Tetragonal MgAgCu2 from first principles

The starting structure is a calculated one from the Alexandria database (agm003167203).

How was it computed?
Structure relaxed by r2SCAN in our DFT code. Also run on that structure: the hybrid HSE06 (our DFT code). Relaxed separately: PBEsol (our DFT code) and the machine-learned potential MACE-MPA-0.

Computing times, on virtual CPUs of a shared AMD EPYC server
Method | k-points | One run
r2SCAN (our DFT code) | 13×13×13 | 1.9 min on 1 CPU
r2SCAN (VASP) | 13×13×13 | not given
PBEsol (our DFT code) | 13×13×13 | 74 s on 1 CPU
MGGAC (VASP) | 13×13×13 | not given
r2SCAN+D4 (our DFT code) | 13×13×13 | 71 s on 1 CPU
HSE06 (our DFT code) | 12×12×12 | 2.6 min on 12 CPUs
MACE-MPA-0 | n/a | under 1 s on 1 CPU
One run is the wall time to compute the 4-atom cell from scratch, at fixed geometry with those k-points, plus any analysis of its bands, orbitals and charges, which differs between methods.

The Fermi velocity is from interpolated bands, which at times puts it 10 to 20% too low. HSE06 tends to make a metal's bands too wide and its moments too large, so a GGA is often nearer to measurement. The density of states is a broadened average over interpolated bands, and can be 20% or more from the value at the Fermi level itself.

Where are the atoms?
The crystal is tetragonal (I-4m2). Its primitive cell in POSCAR format:
MgAgCu2
1.0
-1.9302 1.9302 3.884
1.9302 -1.9302 3.884
1.9302 1.9302 -3.884
Mg Cu Ag
1 2 1
Direct
0 0 0
0.5 0.5 0
0.25 0.75 0.5
0.75 0.25 0.5

What is known of its stability?
At 0 K, PBEsol finds no imaginary vibration at the zone centre.

What does the calculation predict?
Property | r2SCAN | HSE06 | PBEsol | MACE-MPA-0
Formation energy (eV/atom) | −0.013 | n/a | −0.042 | −0.049
Volume per atom (Å³) | 14.47 | n/a | 14.23 | 15.01
Bulk modulus (GPa) | n/a | n/a | 107 | 85
Density of states at E_F (states/eV per atom) | 0.29 | 0.24 | 0.30 | n/a
Shear modulus (GPa) | n/a | n/a | 31 | 22
Highest phonon at Γ (cm⁻¹) | n/a | n/a | 287 | 259
Mean Fermi velocity (10⁵ m/s) | 11.9 | 14.2 | 11.2 | n/a

It has no band gap in r2SCAN. It has none in HSE06 either.